Crystal record: Mn2SeTe (Cm)

The starting structure is that of MnSe (F-43m), with half of the Se replaced by Te in one ordered arrangement.

Structure relaxed by PBEsol in the program VASP. Also run on that structure: the hybrid HSEsol (VASP).

Computing times, on virtual CPUs of a shared server
Method | k-points | One run
PBEsol (VASP) | 6×4×4 | 3.4 min on 4 CPUs
HSEsol (VASP) | 3×2×2 | 7.3 min on 6 CPUs
One run is the wall time to compute the 8-atom cell from scratch, at fixed geometry with those k-points, plus any analysis of its bands, orbitals and charges, which differs between methods.

Spin-orbit coupling is left out of the properties listed below, though the crystal holds Te. The formation energy's elemental references include antiferromagnetic fcc Mn. In PBEsol, the conduction edge lies off the points of symmetry and was only roughly located, which at times puts the electron mass 10% or more off. In PBEsol, the valence edge lies off the points of symmetry and was only roughly located, which at times puts the hole mass 10% or more off. Bulk Mn2SeTe was computed with one antiparallel order, which can lower its symmetry. At its relaxed geometry under PBEsol, the parallel order ends about 300 meV per magnetic atom higher, and no other order was tried.

Property | PBEsol | HSEsol
Band gap (eV) | 0.77 | 2.28
Formation energy (eV/atom) | −0.135 | n/a
Volume per atom (Å³) | 25.44 | n/a
Harmonic-mean electron mass (m_e) | 1.624 | n/a
Harmonic-mean hole mass (m_e) | 1.64 | n/a

In PBEsol the gap is indirect; the valence edge is mainly Mn d and Te p; the conduction edge is mainly Mn d. In GPAW, PBEsol gives a formation energy of −0.095 eV/atom.

The machine-learned potential PET-OMat-S relaxes the crystal into a higher symmetry, or very nearly so.

The crystal is monoclinic (Cm). Its 8-atom cell in JSON:
{"lattice_angstrom": [[0.0, 0.0, -4.2192], [-2.1019, 6.8318, 0.0], [7.0598, 0.001, 0.0]], "species": ["Mn", "Mn", "Mn", "Mn", "Se", "Se", "Te", "Te"], "fractional": [[0.0, 0.9997, 0.9699], [0.5, 0.998, 0.5265], [0.5, 0.4997, 0.9699], [0.0, 0.498, 0.5266], [0.5, 0.1378, 0.8873], [0.0, 0.6378, 0.8873], [0.0, 0.1146, 0.3662], [0.5, 0.6146, 0.3662]]}